Relaxed structures: MgZnO2

The amount of Al in strained MgZnO2 was varied, by putting it in place of one Zn atom in cells of 32 and 16 atoms. In each cell the atoms and the lattice normal to the strained plane relaxed.

Al substituting for Zn in MgZnO2 (Amm2), under -0.5% of biaxial strain in the (10-10) plane, 12.5% Al, relaxed in PBEsol (VASP):
{"group": "Fmm2", "cell": {"a": 8.519, "b": 13.831, "c": 12.118}, "sites": [["Al", "4a", 0, 0, 0.8334], ["Mg", "8b", 0.25, 0.25, 0.1666], ["Mg", "8d", 0.2479, 0, 0.1672], ["Mg", "16e", 0.2479, 0.1251, 0.4173], ["O", "4a", 0, 0, 0.1713], ["O", "4a", 0, 0, 0.6804], ["O", "8b", 0.25, 0.25, 0.3339], ["O", "8c", 0, 0.1155, 0.9108], ["O", "8c", 0, 0.1226, 0.4161], ["O", "8c", 0, 0.2499, 0.166], ["O", "8d", 0.2277, 0, 0.833], ["O", "16e", 0.2498, 0.124, 0.0823], ["Zn", "4a", 0, 0, 0.3334], ["Zn", "8c", 0, 0.1241, 0.5842], ["Zn", "8c", 0, 0.1244, 0.0822], ["Zn", "8c", 0, 0.2492, 0.8319]]}

Al substituting for Zn in MgZnO2 (Amm2), under -0.5% of biaxial strain in the (10-10) plane, 25% Al, relaxed in PBEsol (VASP):
16
Lattice="-3.4577 -4.2597 0 -3.4577 4.2597 0 0 0 -6.0651" pbc="T T T"
O -1.729 -2.13 -5.071
Zn -5.194 0 -5.052
Zn -1.722 0 -5.052
O -1.729 2.13 -5.071
Mg -3.458 -2.106 -4.044
O -3.458 0 -3.984
Mg -3.458 2.106 -4.044
O 0 0 -3.886
O -3.458 -2.318 -2.021
Zn -3.458 0 -2.006
Al 0 0 -2.041
O -3.458 2.318 -2.021
O -5.294 0 -1.114
O -1.621 0 -1.114
Mg -1.729 -2.13 -1
Mg -1.729 2.13 -1
